Relaxed structures: In2BSb3

Biaxial strain was applied to In2BSb3 in the (11-20) plane. Positive strain is tensile. Indices refer to the conventional cell of the ordered crystal (P-3m1). The atoms and the rest of the lattice relaxed, so that the only stress is the imposed one.

In2BSb3 (P-3m1), unstable to distortion according to a learned potential, relaxed in r2SCAN:
{"group": "P-3m1", "cell": {"a": 3.465, "c": 13.998}, "sites": [["B", "1a", 0, 0, 0], ["In", "2d", "1/3", "2/3", 0.308], ["Sb", "1b", 0, 0, 0.5], ["Sb", "2d", "1/3", "2/3", 0.9]]}

In2BSb3 (P-3m1), unstable to distortion according to a learned potential, relaxed in PBEsol:
{"group": "P-3m1", "cell": {"a": 3.427, "c": 13.75}, "sites": [["B", "1a", 0, 0, 0], ["In", "2d", "1/3", "2/3", 0.3063], ["Sb", "1b", 0, 0, 0.5], ["Sb", "2d", "1/3", "2/3", 0.8979]]}

In2BSb3 (P-3m1), -2% biaxial strain in the (11-20) plane, relaxed in r2SCAN:
{"group": "C2/m", "cell": {"a": 5.881, "b": 3.513, "c": 13.724, "beta": 90.0}, "sites": [["B", "2a", 0, 0, 0], ["In", "4i", 0.1695, 0.5, 0.6937], ["Sb", "2c", 0, 0, 0.5], ["Sb", "4i", 0.1669, 0.5, 0.1018]]}

In2BSb3 (P-3m1), -2% biaxial strain in the (11-20) plane, relaxed in PBEsol:
{"group": "C2/m", "cell": {"a": 5.817, "b": 3.476, "c": 13.472, "beta": 90.0}, "sites": [["B", "2a", 0, 0, 0], ["In", "4i", 0.169, 0.5, 0.6942], ["Sb", "2c", 0, 0, 0.5], ["Sb", "4i", 0.1656, 0.5, 0.1039]]}

In2BSb3 (P-3m1), -1% biaxial strain in the (11-20) plane, relaxed in r2SCAN:
{"group": "C2/m", "cell": {"a": 5.941, "b": 3.488, "c": 13.864, "beta": 90.0}, "sites": [["B", "2a", 0, 0, 0], ["In", "4i", 0.1679, 0.5, 0.6929], ["Sb", "2c", 0, 0, 0.5], ["Sb", "4i", 0.167, 0.5, 0.1009]]}

In2BSb3 (P-3m1), -1% biaxial strain in the (11-20) plane, relaxed in PBEsol:
{"group": "C2/m", "cell": {"a": 5.876, "b": 3.45, "c": 13.609, "beta": 90.0}, "sites": [["B", "2a", 0, 0, 0], ["In", "4i", 0.168, 0.5, 0.694], ["Sb", "2c", 0, 0, 0.5], ["Sb", "4i", 0.1658, 0.5, 0.103]]}

In2BSb3 (P-3m1), +1% biaxial strain in the (11-20) plane, relaxed in r2SCAN:
{"group": "C2/m", "cell": {"a": 6.061, "b": 3.442, "c": 14.144, "beta": 90.0}, "sites": [["B", "2a", 0, 0, 0], ["In", "4i", 0.1634, 0.5, 0.6911], ["Sb", "2c", 0, 0, 0.5], ["Sb", "4i", 0.1661, 0.5, 0.099]]}

In2BSb3 (P-3m1), +1% biaxial strain in the (11-20) plane, relaxed in PBEsol:
{"group": "C2/m", "cell": {"a": 5.995, "b": 3.401, "c": 13.884, "beta": 90.0}, "sites": [["B", "2a", 0, 0, 0], ["In", "4i", 0.1656, 0.5, 0.6935], ["Sb", "2c", 0, 0, 0.5], ["Sb", "4i", 0.1679, 0.5, 0.1014]]}

In2BSb3 (P-3m1), +2% biaxial strain in the (11-20) plane, relaxed in r2SCAN:
{"group": "C2/m", "cell": {"a": 6.121, "b": 3.42, "c": 14.284, "beta": 90.0}, "sites": [["B", "2a", 0, 0, 0], ["In", "4i", 0.1606, 0.5, 0.6907], ["Sb", "2c", 0, 0, 0.5], ["Sb", "4i", 0.1659, 0.5, 0.0982]]}

In2BSb3 (P-3m1), +2% biaxial strain in the (11-20) plane, relaxed in PBEsol:
{"group": "C2/m", "cell": {"a": 6.054, "b": 3.379, "c": 14.022, "beta": 90.0}, "sites": [["B", "2a", 0, 0, 0], ["In", "4i", 0.1647, 0.5, 0.6934], ["Sb", "2c", 0, 0, 0.5], ["Sb", "4i", 0.1685, 0.5, 0.1005]]}

In2BSb3 (P-3m1), +2% biaxial strain in the (11-20) plane, other dimensions held, relaxed in r2SCAN:
{"group": "C2/m", "cell": {"a": 6.121, "b": 3.465, "c": 14.284, "beta": 90.0}, "sites": [["B", "2a", 0, 0, 0], ["In", "4i", 0.1667, 0.5, 0.6895], ["Sb", "2c", 0, 0, 0.5], ["Sb", "4i", 0.1661, 0.5, 0.0979]]}

In2BSb3 (P-3m1), +2% biaxial strain in the (11-20) plane, other dimensions held, relaxed in PBEsol:
{"group": "C2/m", "cell": {"a": 6.054, "b": 3.427, "c": 14.022, "beta": 90.0}, "sites": [["B", "2a", 0, 0, 0], ["In", "4i", 0.166, 0.5, 0.693], ["Sb", "2c", 0, 0, 0.5], ["Sb", "4i", 0.1673, 0.5, 0.1001]]}
